Relaxed structures: Ta3Nb

One point defect at a time was put into Ta3Nb: Ta vacancy (next to 8 Ta); Ta vacancy (next to 4 Nb and 4 Ta). The perfect cell has 32 atoms. Its lattice was held, and the atoms relaxed.

Ta3Nb (P4/mmm), relaxed in r2SCAN (VASP):
{"group": "P4/mmm", "cell": {"a": 4.681, "c": 3.3}, "sites": [["Nb", "1c", 0.5, 0.5, 0], ["Ta", "1a", 0, 0, 0], ["Ta", "2e", 0, 0.5, 0.5]]}

A neutral Ta vacancy (next to 8 Ta) in Ta3Nb (P4/mmm), 32-atom cell, relaxed in r2SCAN (VASP):
{"group": "I4/mmm", "cell": {"a": 9.362, "c": 13.2}, "sites": [["Nb", "8f", 0.25, 0.25, 0.25], ["Nb", "8h", 0.2439, 0.2439, 0.5], ["Ta", "2b", 0, 0, 0.5], ["Ta", "4c", 0, 0.5, 0], ["Ta", "4d", 0, 0.5, 0.25], ["Ta", "4e", 0, 0, 0.2598], ["Ta", "16n", 0, 0.2365, 0.1193], ["Ta", "16n", 0, 0.2555, 0.3734]]}

A neutral Ta vacancy (next to 8 Ta) in Ta3Nb (P4/mmm), 32-atom cell, relaxed in PBEsol (VASP):
{"group": "I4/mmm", "cell": {"a": 9.27, "c": 13.139}, "sites": [["Nb", "8f", 0.25, 0.25, 0.25], ["Nb", "8h", 0.2443, 0.2443, 0.5], ["Ta", "2b", 0, 0, 0.5], ["Ta", "4c", 0, 0.5, 0], ["Ta", "4d", 0, 0.5, 0.25], ["Ta", "4e", 0, 0, 0.2586], ["Ta", "16n", 0, 0.2378, 0.1197], ["Ta", "16n", 0, 0.2554, 0.3732]]}

A neutral Ta vacancy (next to 4 Nb and 4 Ta) in Ta3Nb (P4/mmm), 32-atom cell, relaxed in r2SCAN (VASP):
{"group": "Immm", "cell": {"a": 9.362, "b": 9.362, "c": 13.2}, "sites": [["Nb", "8m", 0.2369, 0, 0.3815], ["Nb", "8m", 0.2459, 0.5, 0.3726], ["Ta", "2a", 0, 0, 0], ["Ta", "2b", 0, 0.5, 0.5], ["Ta", "2d", 0, 0.5, 0], ["Ta", "4i", 0, 0, 0.2422], ["Ta", "4j", 0, 0.5, 0.2546], ["Ta", "8k", 0.25, 0.25, 0.25], ["Ta", "8l", 0, 0.234, 0.3835], ["Ta", "8l", 0, 0.2567, 0.1282], ["Ta", "8n", 0.2417, 0.242, 0]]}

A neutral Ta vacancy (next to 4 Nb and 4 Ta) in Ta3Nb (P4/mmm), 32-atom cell, relaxed in PBEsol (VASP):
{"group": "Immm", "cell": {"a": 9.27, "b": 9.27, "c": 13.139}, "sites": [["Nb", "8l", 0, 0.2376, 0.1192], ["Nb", "8l", 0, 0.2549, 0.3727], ["Ta", "2b", 0, 0.5, 0.5], ["Ta", "2c", 0, 0, 0.5], ["Ta", "2d", 0, 0.5, 0], ["Ta", "4i", 0, 0, 0.2576], ["Ta", "4j", 0, 0.5, 0.2532], ["Ta", "8k", 0.25, 0.25, 0.25], ["Ta", "8m", 0.2352, 0, 0.1175], ["Ta", "8m", 0.2438, 0.5, 0.1279], ["Ta", "8n", 0.2429, 0.2428, 0.5]]}
